Relaxed structures from a DFT study of As on S's site in CdS (P63mc)

They can include metastable forms and reference structures, such as a clean host or a free molecule. Learned potentials proposed many of the starting structures, and made any amorphous part.

A periodic cell (AsCd24S23, charge -1), relaxed in r2SCAN+rVV10:
48
Lattice="8.2872 0 -6.7361 -4.1436 7.1769 -6.7361 4.1436 7.1769 6.7361" pbc="T T T"
Cd 4.161 4.826 -10.112
Cd 6.214 8.37 -10.087
S 4.151 4.782 -7.571
S 6.231 8.342 -7.525
S 2.025 8.353 -7.54
Cd 4.124 9.552 -6.799
Cd 8.279 2.396 -6.736
Cd 2.068 5.966 -6.746
Cd 6.234 5.953 -6.703
Cd -0.04 9.546 -6.709
Cd 6.213 13.177 -6.705
S 4.112 2.384 -4.22
As 8.298 2.394 -4.2
S -2.038 5.963 -4.221
S 2.115 5.972 -4.209
S 6.228 6.011 -4.171
S 0.041 9.554 -4.177
S 4.151 9.565 -4.234
S 8.291 9.606 -4.205
S 6.191 13.134 -4.174
Cd 6.226 1.209 -3.371
Cd 0.031 4.792 -3.41
Cd 4.183 4.761 -3.374
Cd 2.109 8.363 -3.38
Cd 6.222 8.4 -3.385
Cd 4.124 11.939 -3.384
Cd 8.316 4.775 -3.348
S 2.066 1.184 -0.887
S -0.007 4.795 -0.894
S 10.343 8.36 -0.882
S 4.128 4.763 -0.831
S 8.286 4.806 -0.789
S 2.065 8.362 -0.839
S 6.207 8.367 -0.842
S -0.017 11.964 -0.836
S 4.13 11.953 -0.842
Cd 2.048 5.957 -0.006
Cd 6.197 5.971 -0.006
Cd -0.005 9.571 -0.006
Cd 4.135 9.562 -0.018
Cd 8.298 9.556 -0.014
Cd 2.057 13.172 -0.013
S 2.087 6.024 2.521
S 6.196 5.963 2.53
S 4.15 9.577 2.51
Cd 2.073 8.398 3.338
Cd 6.21 8.358 3.332
Cd 4.114 4.771 3.356

A periodic cell (AsCd24S23, charge +1), relaxed in r2SCAN+rVV10:
48
Lattice="8.2872 0 -6.7361 -4.1436 7.1769 -6.7361 4.1436 7.1769 6.7361" pbc="T T T"
Cd 4.098 4.887 -10.131
S 4.14 4.773 -7.61
S 2.158 8.395 -7.559
S 6.251 8.356 -7.531
Cd 2.076 5.969 -6.796
Cd 6.212 5.955 -6.758
Cd 6.251 13.132 -6.775
Cd 0.043 9.525 -6.691
Cd 4.222 9.55 -6.663
S 4.166 2.445 -4.252
As 8.798 2.878 -4.287
S -2.135 6.04 -4.285
S 2.101 6.005 -4.269
S 6.065 6.119 -4.229
S 0.24 9.408 -4.183
S 8.273 9.645 -4.226
S 6.206 13.304 -4.233
S 4.184 9.654 -4.136
Cd -0.019 4.891 -3.565
Cd 2.102 1.238 -3.374
Cd -0.066 11.765 -3.383
Cd 4.098 12.069 -3.419
Cd 6.102 1.259 -3.279
Cd 4.086 4.805 -3.347
Cd -1.905 8.37 -3.328
Cd 6.237 8.464 -3.319
Cd 2.262 8.294 -3.227
Cd 10.403 8.92 -3.237
Cd 7.673 4.791 -2.941
S -0.111 4.782 -1.051
S 2.115 1.229 -0.875
S -0.01 11.919 -0.858
S 4.127 11.99 -0.876
S 4.141 4.736 -0.823
S 6.231 8.366 -0.805
S 10.398 8.358 -0.836
S 2.106 8.216 -0.695
S 8.207 4.828 -0.552
Cd 0.03 2.455 -0.06
Cd 4.138 9.591 -0.099
Cd 2.039 13.193 -0.087
Cd 1.961 5.764 -0.03
Cd 0.053 9.527 -0.033
Cd 8.305 9.571 -0.045
Cd 6.078 6.033 0.135
S 1.696 4.949 2.415
S 4.217 9.616 2.444
S 6.056 6.007 2.639

A periodic cell (AsCd24S23, charge +1, atomic moments summing to 1.2 μB), relaxed in r2SCAN+rVV10:
48
Lattice="8.2872 0 -6.7361 -4.1436 7.1769 -6.7361 4.1436 7.1769 6.7361" pbc="T T T"
Cd 4.156 4.78 -10.103
Cd 1.937 8.33 -10.035
S 4.147 4.78 -7.573
S 6.201 8.375 -7.618
S 2.086 8.363 -7.538
Cd 8.275 9.57 -6.752
Cd 2.076 5.949 -6.73
Cd 6.203 5.984 -6.745
Cd 4.156 9.591 -6.736
S 4.141 2.429 -4.222
As 8.301 2.42 -4.197
S -2.029 5.897 -4.215
S 2.067 5.986 -4.197
S 6.182 6.058 -4.218
S 0.02 9.585 -4.21
S 4.133 9.596 -4.211
S 8.284 9.575 -4.216
S 6.235 13.173 -4.202
Cd 0.045 4.735 -3.354
Cd 4.153 4.823 -3.369
Cd -1.964 8.261 -3.41
Cd 2.09 8.372 -3.364
Cd 6.205 8.431 -3.353
Cd 4.144 11.973 -3.376
Cd 8.212 4.877 -3.314
S 2.133 1.152 -0.879
S 10.349 8.368 -0.851
S -0.005 4.755 -0.802
S 4.128 4.782 -0.838
S 8.275 4.813 -0.794
S 2.054 8.364 -0.834
S 6.205 8.372 -0.827
S 4.157 11.949 -0.848
S -0.006 11.961 -0.829
Cd 0.046 2.315 -0.148
Cd 4.15 2.404 -0.005
Cd 2.065 5.979 0.004
Cd 6.181 5.984 0.002
Cd 10.365 5.982 -0.003
Cd 4.129 9.563 -0.018
Cd 8.275 9.565 -0.026
Cd 2.084 13.123 -0.017
S 2.052 5.963 2.542
S 6.212 5.97 2.533
S 4.149 9.541 2.524
Cd 2.061 8.367 3.333
Cd 6.225 8.357 3.319
Cd 4.136 4.796 3.376

A periodic cell (AsCd24S23, charge +3), relaxed in r2SCAN+rVV10:
48
Lattice="8.2872 0 -6.7361 -4.1436 7.1769 -6.7361 4.1436 7.1769 6.7361" pbc="T T T"
Cd 4.242 4.777 -10.103
Cd 2.356 8.108 -9.944
S 4.152 4.922 -7.601
S 6.228 8.328 -7.485
S 2.08 8.397 -7.533
Cd 6.271 5.891 -6.693
Cd 2.08 6.027 -6.674
Cd 4.156 9.546 -6.731
Cd 0.017 9.593 -6.702
Cd 8.237 9.603 -6.636
Cd 6.242 13.128 -6.558
As 6.369 2.668 -5.116
S 4.137 2.621 -4.498
S -2.06 6.006 -4.257
S 6.237 6.001 -4.183
S 2.103 6.1 -4.161
S 0.067 9.626 -4.181
S 4.147 9.568 -4.219
S 8.324 9.529 -4.07
S 6.219 12.991 -4.078
Cd 0.049 4.874 -3.47
Cd 6.153 8.382 -3.383
Cd 4.13 4.915 -3.316
Cd 8.347 5.314 -3.159
Cd 2.132 8.453 -3.244
Cd 4.156 11.851 -3.214
Cd 0.08 11.967 -3.247
Cd -1.577 8.147 -3.146
Cd 0.085 2.346 -1.072
S 2.211 1.13 -0.9
S 0.036 4.812 -0.908
S 6.083 8.222 -0.854
S 4.184 4.757 -0.831
S 8.369 4.775 -0.778
S -0.023 11.978 -0.752
S 2.046 8.401 -0.69
S 4.197 11.913 -0.705
Cd 7.948 9.718 -0.394
S 10.331 8.504 -0.28
Cd 2.118 5.943 -0.083
Cd 2.094 13.113 -0.047
Cd 6.255 5.867 0.059
Cd 4.159 9.546 0.093
S 2.18 5.902 2.491
S 6.295 5.876 2.563
S 4.373 9.54 2.72
Cd 2.19 8.358 2.788
Cd 6.557 8.204 3.316

A periodic cell (AsCd24S23, atomic moments summing to 0.6 μB), relaxed in r2SCAN+rVV10:
48
Lattice="8.2872 0 -6.7361 -4.1436 7.1769 -6.7361 4.1436 7.1769 6.7361" pbc="T T T"
Cd 2.107 8.331 -9.966
S 4.15 4.767 -7.58
S 6.22 8.359 -7.556
S 2.053 8.353 -7.462
Cd 4.156 9.586 -6.761
Cd 2.075 5.931 -6.726
Cd 6.212 5.962 -6.732
S 4.23 2.382 -4.209
As 8.307 2.409 -4.226
S -2.036 5.9 -4.241
S 2.11 5.971 -4.199
S 6.181 6.059 -4.199
S -0.034 9.557 -4.181
S 4.135 9.591 -4.215
S 8.308 9.57 -4.213
S 6.224 13.158 -4.195
Cd 0.052 4.755 -3.406
Cd 4.179 4.771 -3.364
Cd 8.227 4.838 -3.384
Cd -2.064 8.25 -3.354
Cd 2.072 8.372 -3.394
Cd 6.215 8.434 -3.359
Cd 4.145 11.967 -3.378
Cd 8.3 11.956 -3.383
S 2.108 1.166 -0.92
S -0.008 4.812 -0.891
S 2.069 8.373 -0.855
S 10.402 8.382 -0.856
S 4.128 4.771 -0.827
S 8.291 4.809 -0.829
S 6.237 8.373 -0.825
S -0.017 11.96 -0.843
S 4.143 11.951 -0.845
Cd 0.084 2.412 -0.054
Cd 4.102 2.384 0.021
Cd 2.052 5.981 -0.014
Cd 6.201 5.966 -0.018
Cd 10.358 6.004 0
Cd 0.003 9.57 -0.015
Cd 4.143 9.556 -0.027
Cd 8.33 9.551 -0.011
Cd 2.063 13.154 -0.036
S 2.062 5.999 2.523
S 6.208 5.957 2.519
S 4.189 9.543 2.506
Cd 2.104 8.386 3.349
Cd 6.283 8.359 3.29
Cd 4.118 4.787 3.355

A periodic cell (AsCd24S23, charge +2, atomic moments summing to 0.5 μB), relaxed in r2SCAN+rVV10:
48
Lattice="8.2872 0 -6.7361 -4.1436 7.1769 -6.7361 4.1436 7.1769 6.7361" pbc="T T T"
Cd 4.215 4.771 -10.041
Cd 1.891 7.819 -9.715
S 6.152 8.441 -7.622
S 4.173 4.82 -7.526
S 2.062 8.3 -7.358
Cd 8.194 2.28 -6.883
Cd 6.227 6.058 -6.71
Cd 4.125 9.629 -6.72
Cd 2.074 5.857 -6.6
S 5.157 2.654 -4.386
As 7.437 2.709 -4.371
S -2.077 5.993 -4.252
S 0.051 9.593 -4.26
S 8.308 9.629 -4.262
S 6.242 12.976 -4.28
S 6.263 6.269 -4.203
S 4.109 9.566 -4.201
S 2.102 5.87 -4.1
Cd 4.318 4.944 -3.355
Cd 2.096 8.309 -3.393
Cd 4.124 11.916 -3.364
Cd 0.028 11.958 -3.383
Cd -0.034 4.753 -3.337
Cd -1.754 8.232 -3.302
Cd 6.24 8.603 -3.261
Cd 8.228 5.015 -3.239
S 10.363 8.259 -1.104
S 4.171 4.818 -0.86
S 2.029 8.339 -0.858
S 0.034 11.974 -0.873
S 4.16 11.989 -0.853
S 2.101 1.232 -0.819
S -0.071 4.737 -0.82
S 8.258 4.829 -0.759
S 6.271 8.471 -0.732
Cd 8.45 9.559 -0.153
Cd 2.029 5.927 -0.085
Cd 10.391 5.978 -0.075
Cd 4.091 9.576 -0.106
Cd 4.158 2.469 -0.046
Cd 6.193 6.061 -0.014
Cd -0.021 9.59 -0.047
Cd 2.089 13.151 -0.044
S 2.075 5.85 2.449
S 4.141 9.6 2.439
S 6.263 6 2.516
Cd 2.04 8.289 3.097
Cd 5.887 8.225 3.477

A periodic cell (AsCd24S23, charge +5), relaxed in r2SCAN+rVV10:
48
Lattice="8.2872 0 -6.7361 -4.1436 7.1769 -6.7361 4.1436 7.1769 6.7361" pbc="T T T"
Cd 4.171 4.981 -10.063
Cd 0.333 7.233 -9.046
S 2.094 8.376 -7.698
S 4.191 4.86 -7.575
S 6.268 8.386 -7.542
S 6.406 1.264 -6.852
Cd 4.169 9.567 -6.926
Cd 6.266 5.987 -6.75
Cd 6.224 12.99 -6.78
Cd -2.053 5.985 -6.744
Cd 8.287 9.637 -6.718
Cd 2.277 6.117 -6.56
Cd 0.209 9.671 -6.611
As 6.56 1.392 -4.545
S 4.207 9.433 -4.386
S -2.085 6.107 -4.257
S 4.432 2.232 -4.229
S 6.274 5.971 -4.246
S 8.246 9.762 -4.16
S 6.171 13.502 -4.179
S 2.247 5.92 -4.097
S 0.198 9.665 -4.132
Cd 0.025 5.012 -3.421
Cd 6.267 8.368 -3.423
Cd 4.333 4.718 -3.293
Cd 8.405 5.334 -3.252
Cd 2.209 8.313 -3.298
Cd 3.926 11.573 -3.334
Cd 0.108 12.049 -3.327
Cd -1.561 8.26 -3.199
S 2.35 1.183 -0.975
S 8.276 4.804 -0.854
S 0.065 4.891 -0.881
S 6.26 8.394 -0.883
S 4.274 12.119 -0.881
Cd 0.232 2.471 -0.806
S 4.216 4.787 -0.814
S 2.125 8.478 -0.755
S 0.05 12.012 -0.822
Cd 2.172 6.026 -0.11
Cd 4.244 9.646 -0.08
Cd 8.217 9.686 -0.138
Cd 6.228 6.034 -0.027
S 2.229 6.041 2.469
S 6.357 6 2.514
S 4.208 9.764 2.516
Cd 2.067 8.504 2.652
Cd 6.105 8.378 3.179

A periodic cell (AsCd24S23, charge +4, atomic moments summing to 0.6 μB), relaxed in r2SCAN+rVV10:
48
Lattice="8.2872 0 -6.7361 -4.1436 7.1769 -6.7361 4.1436 7.1769 6.7361" pbc="T T T"
Cd 4.253 4.789 -10.088
Cd 1.967 7.905 -9.744
S 4.127 4.918 -7.578
S 6.23 8.372 -7.488
S 2.066 8.457 -7.426
Cd 6.237 5.961 -6.73
Cd 4.192 9.608 -6.73
Cd 6.239 13.115 -6.663
Cd 2.078 6.045 -6.622
Cd 8.242 9.634 -6.627
As 6.402 2.521 -5.116
S 4.257 2.512 -4.437
S -2.069 6.026 -4.256
S 6.242 5.923 -4.218
S 4.162 9.539 -4.224
S 0.078 9.617 -4.16
S 6.229 12.98 -4.171
S 2.133 6.067 -4.125
S 8.303 9.541 -4.058
Cd 0.035 4.925 -3.438
Cd 6.159 8.318 -3.413
Cd 4.152 4.878 -3.286
Cd 0.104 11.959 -3.257
Cd 8.388 5.325 -3.216
Cd 2.143 8.44 -3.239
Cd 4.186 11.811 -3.221
Cd -1.586 8.162 -3.142
Cd 0.135 2.376 -1.121
S 2.234 1.127 -0.957
S 0 4.821 -0.875
S 6.075 8.219 -0.868
S 4.16 4.765 -0.817
S 8.349 4.804 -0.831
S 0.004 12 -0.765
S 2.037 8.418 -0.687
S 4.217 11.951 -0.724
Cd 7.925 9.714 -0.429
S 10.341 8.55 -0.319
Cd 2.095 5.961 -0.088
Cd 6.24 5.865 0.035
Cd 4.154 9.575 0.043
Cd 2.111 13.129 -0.041
Cd 4.098 2.45 0.08
S 6.334 5.83 2.532
S 2.225 5.922 2.479
Cd 2.175 8.379 2.71
S 4.345 9.595 2.686
Cd 6.375 8.153 3.26

A periodic cell (AsCd24S23, charge +4, atomic moments summing to 0.5 μB), relaxed in r2SCAN+rVV10:
48
Lattice="8.2872 0 -6.7361 -4.1436 7.1769 -6.7361 4.1436 7.1769 6.7361" pbc="T T T"
As 3.453 7.849 -11.95
Cd 4.243 4.766 -10.021
S 4.151 4.766 -7.549
S 6.217 8.436 -7.516
S 2.064 8.337 -7.45
Cd 6.133 12.776 -7.037
Cd -2.052 6.02 -6.753
Cd 4.121 2.425 -6.7
Cd 6.141 6.033 -6.729
Cd 0.009 9.605 -6.665
Cd 4.125 9.557 -6.742
Cd 8.318 9.552 -6.675
Cd 2.133 5.952 -6.65
S 6.381 13.288 -4.375
S 4.108 2.543 -4.199
S -2.125 6.08 -4.226
S 2.131 6.12 -4.155
S 6.11 6.077 -4.224
S 0.147 9.646 -4.164
S 4.231 9.684 -4.232
S 8.28 9.593 -4.127
Cd 0.026 5.025 -3.449
Cd 2.175 1.197 -3.349
Cd 8.232 5.333 -3.325
Cd 6.187 8.432 -3.303
Cd 2.226 8.474 -3.262
Cd 0.103 12.005 -3.323
Cd 4.116 4.887 -3.248
Cd -1.569 8.238 -3.165
Cd 3.947 11.889 -3.195
Cd 5.753 1.171 -3.069
Cd 0.05 2.553 -1.124
S 8.106 4.72 -0.933
S -0.046 4.978 -0.883
S 2.115 1.228 -0.801
S 4.159 4.78 -0.764
S 6.253 8.399 -0.788
S 0.082 11.921 -0.812
S 2.15 8.421 -0.713
S 4.186 12.001 -0.742
S 10.518 8.267 -0.355
Cd 2.101 5.979 -0.054
Cd 6.16 6.038 0.035
Cd 4.229 9.616 0.084
S 2.147 5.933 2.527
S 6.273 6.047 2.542
S 4.215 9.685 2.723
Cd 2.121 8.385 2.811

A periodic cell (AsCd48S47, charge -1), relaxed in r2SCAN+rVV10:
96
Lattice="0 0 13.4722 12.4308 7.1769 0 0 14.3539 0" pbc="T T T"
Cd 4.108 2.374 0.025
Cd 2.042 5.969 0.011
Cd 6.206 5.977 0.009
Cd 10.356 6.019 0.024
Cd 4.142 9.573 0.002
Cd 8.31 9.558 0.009
Cd 12.427 9.576 0.011
Cd 10.392 13.146 0.026
Cd 2.071 13.194 0.009
Cd 6.222 13.159 0.011
Cd 8.283 16.749 0.009
Cd 12.428 16.757 0.011
As 0.014 2.403 2.539
S 2.089 6.041 2.543
S 6.203 5.976 2.544
S 10.32 5.958 2.549
S 0.005 9.604 2.545
S 4.149 9.576 2.532
S 8.241 9.556 2.541
S 2.123 13.123 2.542
S 6.248 13.153 2.545
S 10.361 13.222 2.55
S 8.294 16.752 2.54
S 4.199 16.732 2.55
Cd 4.117 4.772 3.345
Cd 8.333 11.947 3.344
Cd 0.007 12.013 3.345
Cd 2.069 1.2 3.367
Cd 0.014 4.783 3.372
Cd 8.268 4.779 3.372
Cd 2.075 8.407 3.364
Cd 6.201 8.366 3.364
Cd 10.374 8.392 3.36
Cd 4.176 11.957 3.364
Cd 6.244 15.541 3.372
Cd 10.369 15.585 3.372
S 0.002 4.828 5.942
S 4.142 4.788 5.894
S 8.273 4.778 5.913
S 2.069 8.386 5.906
S 6.203 8.37 5.905
S 10.315 8.356 5.932
S -0.001 11.963 5.894
S 4.151 11.959 5.906
S 8.283 11.966 5.893
S 2.104 15.527 5.937
S 6.224 15.548 5.913
S 10.355 15.567 5.914
Cd 12.423 9.566 6.649
Cd 4.148 2.397 6.732
Cd 2.081 5.991 6.738
Cd 6.207 5.98 6.737
Cd -0.001 9.579 6.738
Cd 4.141 9.572 6.735
Cd 8.271 9.578 6.735
Cd 2.073 13.146 6.738
Cd 6.219 13.157 6.738
Cd 10.351 13.168 6.73
Cd 10.355 20.328 6.729
Cd 8.284 16.749 6.75
S 12.426 9.57 9.216
S 4.16 2.404 9.27
S 2.092 5.994 9.275
S 6.214 5.981 9.278
S 4.143 9.572 9.274
S 8.266 9.586 9.273
S 2.07 13.135 9.275
S 6.217 13.162 9.279
S 10.339 13.174 9.267
S 8.286 16.749 9.29
S 12.428 16.75 9.279
S 10.356 20.316 9.266
Cd 2.067 1.199 10.053
Cd 4.145 4.784 10.127
Cd 8.286 4.79 10.122
Cd 2.069 8.378 10.114
Cd 6.213 8.373 10.114
Cd 10.357 8.374 10.058
Cd 4.147 11.964 10.115
Cd 8.288 11.969 10.127
Cd 12.428 11.962 10.052
Cd 6.212 15.552 10.123
Cd 10.36 15.552 10.124
Cd 12.425 19.141 10.126
S 2.068 8.377 12.648
S 6.214 8.373 12.648
S 10.345 8.37 12.572
S 4.144 11.968 12.648
S 12.429 11.979 12.569
S 2.079 15.549 12.568
S 4.133 4.778 12.661
S 8.288 4.79 12.656
S 8.298 11.966 12.661
S 6.207 15.555 12.656
S 10.356 15.551 12.657
S 12.426 19.151 12.661

A periodic cell (AsCd48S47, charge +1, atomic moments summing to 1.2 μB), relaxed in r2SCAN+rVV10:
96
Lattice="0 0 13.4722 12.4308 7.1769 0 0 14.3539 0" pbc="T T T"
S 2.012 5.919 2.548
S 6.214 5.987 2.534
S 10.389 6.066 2.536
S 4.112 9.545 2.516
S 0.001 9.572 2.533
S 8.236 9.59 2.527
As 12.407 9.551 2.492
S 2.07 13.127 2.487
S 6.193 13.177 2.518
S 10.318 13.166 2.53
S 4.204 16.779 2.495
S 8.323 16.783 2.518
Cd 8.309 4.825 3.35
Cd 2.271 15.465 3.337
Cd 4.14 4.812 3.371
Cd 2.053 8.346 3.361
Cd 6.178 8.368 3.376
Cd 4.161 11.929 3.353
Cd 8.243 11.975 3.379
Cd 6.278 15.562 3.353
Cd 10.366 15.574 3.383
Cd 12.417 19.139 3.366
Cd 10.221 8.412 3.507
Cd 12.337 12.08 3.521
S 2.052 1.22 5.848
S 4.152 4.811 5.894
S 8.29 4.8 5.881
S 2.074 8.377 5.89
S 6.215 8.386 5.904
S 4.149 11.971 5.878
S 8.287 11.971 5.908
S 6.219 15.56 5.877
S 10.356 15.56 5.909
S 12.42 19.136 5.89
S 10.318 8.371 6.002
S 12.424 11.986 6.001
Cd 4.15 2.414 6.681
Cd 6.23 5.994 6.736
Cd 0.007 9.567 6.738
Cd 4.142 9.579 6.728
Cd 12.413 9.564 6.747
Cd 2.064 13.158 6.68
Cd 6.213 13.172 6.723
Cd 8.278 16.77 6.726
Cd 2.108 6.011 6.765
Cd 8.247 9.6 6.789
Cd 10.32 13.191 6.788
Cd 10.357 20.305 6.765
S 2.085 13.129 9.209
S 4.179 16.765 9.211
S 0.027 2.381 9.273
S 2.088 5.982 9.287
S 6.229 5.978 9.266
S 0.018 9.563 9.268
S 4.152 9.556 9.259
S 8.295 9.578 9.313
S 6.224 13.162 9.253
S 10.362 13.161 9.307
S 8.302 16.754 9.257
S 10.369 20.326 9.291
Cd 2.131 15.524 9.992
Cd 0.014 4.78 10.082
Cd 4.161 4.784 10.101
Cd 2.084 8.375 10.116
Cd 6.217 8.365 10.102
Cd 10.377 8.37 10.085
Cd 0.02 11.955 10.093
Cd 4.159 11.953 10.069
Cd 8.28 11.975 10.123
Cd 6.229 15.555 10.078
Cd 10.369 15.567 10.102
Cd 8.29 19.136 10.112
S 2.189 15.487 12.527
S 0.008 4.753 12.626
S 4.141 4.791 12.639
S 6.245 8.357 12.639
S 10.41 8.388 12.643
S 4.171 11.925 12.607
S 6.251 15.543 12.613
S 10.385 15.531 12.64
S 12.429 19.134 12.632
S 2.078 8.353 12.653
S 8.293 11.957 12.657
S 8.298 19.136 12.651
Cd 0.153 2.327 13.339
Cd 4.165 9.542 13.446
Cd 8.313 9.561 13.449
Cd 2.098 13.118 13.408
Cd 10.378 13.139 13.447
Cd 6.214 13.155 13.449
Cd 8.316 16.733 13.447
Cd 4.187 16.75 13.423
Cd 2.057 5.965 13.47
Cd 6.219 5.97 13.468
Cd 10.361 5.991 13.456
Cd 0.013 9.569 13.464

A periodic cell (AsCd48S47, charge +3), relaxed in r2SCAN+rVV10:
96
Lattice="0 0 13.4722 12.4308 7.1769 0 0 14.3539 0" pbc="T T T"
Cd 10.376 13.139 0.012
Cd 10.372 20.262 0.154
As 10.482 9.828 1.681
S 8.245 9.768 2.264
S 4.149 2.435 2.495
S 6.274 5.934 2.515
S 2.131 5.956 2.463
S 0.094 9.481 2.504
S 4.311 9.532 2.497
S 2.044 13.107 2.494
S 6.158 13.224 2.487
S 10.328 13.201 2.549
S 8.303 16.728 2.465
S 10.388 20.156 2.66
Cd 2.221 8.365 3.306
Cd 4.157 11.914 3.297
Cd 6.248 15.603 3.342
Cd 10.372 15.632 3.343
Cd 4.187 4.81 3.394
Cd 6.335 8.273 3.366
Cd 0.065 11.808 3.424
Cd 8.197 12.104 3.384
Cd 8.259 19.035 3.436
Cd 0.031 5.341 3.568
Cd 10.609 8.086 3.607
Cd 2.558 15.26 3.564
S 2.094 8.356 5.833
S 4.163 11.951 5.824
S 4.153 4.784 5.896
S 6.265 8.352 5.871
S 0.032 11.933 5.934
S 8.286 11.96 5.884
S 6.229 15.552 5.863
S 10.383 15.559 5.865
S 8.291 19.095 5.941
S 0.029 4.765 5.971
S 2.09 15.523 5.978
S 10.385 8.342 6.069
Cd 4.161 9.559 6.636
Cd 6.23 5.958 6.714
Cd 0.033 9.528 6.727
Cd 6.196 13.168 6.69
Cd 10.343 13.187 6.684
Cd 4.202 16.764 6.737
Cd 0.047 2.387 6.824
Cd 2.13 6.015 6.756
Cd 8.245 9.607 6.753
Cd 2.115 13.075 6.756
Cd 8.305 16.695 6.754
Cd 10.369 20.218 6.771
S 6.256 5.944 9.232
S 4.162 9.583 9.169
S 6.201 13.184 9.214
S 10.367 13.2 9.202
S 4.21 16.774 9.249
S 2.158 6.021 9.266
S 0.028 9.55 9.254
S 8.252 9.614 9.316
S 2.108 13.083 9.271
S 8.334 16.742 9.274
S 10.398 20.294 9.321
S 0.089 2.42 9.456
Cd 10.352 8.372 9.582
Cd 0.032 4.972 10.021
Cd 6.151 8.318 9.994
Cd 8.293 12.067 10.013
Cd 2.272 15.438 10.04
Cd 4.194 4.791 10.105
Cd 2.122 8.42 10.083
Cd 0.05 11.906 10.123
Cd 4.206 11.923 10.096
Cd 6.267 15.552 10.075
Cd 10.396 15.565 10.117
Cd 8.291 19.115 10.107
Cd 0.046 2.386 12.397
S 6.092 8.246 12.527
S 8.283 12.095 12.543
S 0.015 4.847 12.575
S 4.16 4.782 12.627
S 2.054 8.398 12.61
S 4.187 11.932 12.625
S 2.137 15.47 12.598
S 10.371 15.52 12.639
S 6.222 15.595 12.601
S 8.35 19.163 12.634
S 12.403 19.153 12.65
Cd 7.929 9.733 13.092
S 10.32 8.497 13.247
Cd 4.157 2.405 13.424
Cd 2.114 6.012 13.385
Cd 4.12 9.548 13.449
Cd 2.092 13.071 13.417
Cd 6.196 13.23 13.435
Cd 8.312 16.752 13.403
Cd 6.255 5.897 13.467
Cd 12.412 16.75 13.451

A periodic cell (AsCd48S47, atomic moments summing to 0.6 μB), relaxed in r2SCAN+rVV10:
96
Lattice="0 0 13.4722 12.4308 7.1769 0 0 14.3539 0" pbc="T T T"
Cd 2.06 5.991 0.015
Cd 6.209 5.979 0.009
Cd 10.367 6.022 0.008
Cd 0.008 9.568 0.002
Cd 8.336 9.56 0.018
Cd 4.151 16.743 0
S 4.103 2.372 2.533
S 2.049 6.011 2.544
S 6.19 5.969 2.542
S 10.338 5.973 2.545
S 4.189 9.546 2.528
S 0.007 9.56 2.535
As 12.418 9.599 2.519
S 2.109 13.027 2.502
S 6.227 13.159 2.534
S 10.297 13.26 2.515
S 8.252 16.772 2.528
S 8.333 9.553 2.561
Cd 12.341 12.044 3.349
Cd 2.093 15.38 3.336
Cd 4.101 4.784 3.35
Cd 8.265 4.793 3.375
Cd 2.098 8.394 3.36
Cd 6.255 8.359 3.368
Cd 4.204 11.914 3.379
Cd 8.304 11.957 3.356
Cd 6.204 15.552 3.356
Cd 10.334 15.626 3.38
Cd 12.409 19.128 3.352
Cd 10.371 8.326 3.512
S 2.062 1.194 5.877
S 4.147 4.799 5.888
S 8.278 4.787 5.912
S 2.077 8.392 5.896
S 6.218 8.376 5.905
S 4.152 11.964 5.91
S 8.286 11.964 5.896
S 12.424 12.005 5.906
S 6.213 15.55 5.891
S 10.349 15.575 5.912
S 12.424 19.14 5.892
S 10.325 8.35 6.024
Cd 4.145 2.409 6.702
Cd 2.081 6 6.724
Cd 6.213 5.988 6.747
Cd 0.005 9.571 6.738
Cd 4.149 9.568 6.74
Cd 12.42 9.603 6.706
Cd 2.066 13.146 6.729
Cd 6.223 13.164 6.739
Cd 10.345 13.179 6.735
Cd 8.27 16.752 6.749
Cd 8.254 9.594 6.778
Cd 10.356 20.29 6.782
S 4.171 2.411 9.239
S 0.02 2.408 9.257
S 2.098 5.997 9.26
S 6.217 5.986 9.286
S 0.011 9.568 9.275
S 4.159 9.564 9.277
S 8.29 9.58 9.313
S 2.079 13.133 9.262
S 6.225 13.167 9.277
S 10.344 13.176 9.271
S 8.285 16.754 9.285
S 10.364 20.326 9.315
Cd 2.102 15.545 10.024
Cd 0.008 4.817 10.053
Cd 4.146 4.786 10.12
Cd 8.28 4.786 10.127
Cd 2.082 8.378 10.113
Cd 6.221 8.372 10.13
Cd 10.383 8.383 10.098
Cd 0.008 11.953 10.127
Cd 4.161 11.957 10.101
Cd 8.29 11.975 10.132
Cd 6.215 15.555 10.117
Cd 10.363 15.563 10.108
S 0.011 4.831 12.583
S 2.088 8.386 12.648
S 4.165 11.953 12.633
S 2.153 15.513 12.554
S 10.364 15.566 12.639
S 4.136 4.788 12.656
S 8.296 4.807 12.66
S 6.249 8.375 12.666
S 10.429 8.411 12.651
S 8.296 11.957 12.666
S 6.233 15.556 12.651
S 12.425 19.142 12.66
Cd 0.14 2.426 13.383
Cd 2.085 13.153 13.438
Cd 4.165 9.568 13.468
Cd 6.224 13.161 13.471
Cd 10.376 13.166 13.462
Cd 8.299 16.763 13.469
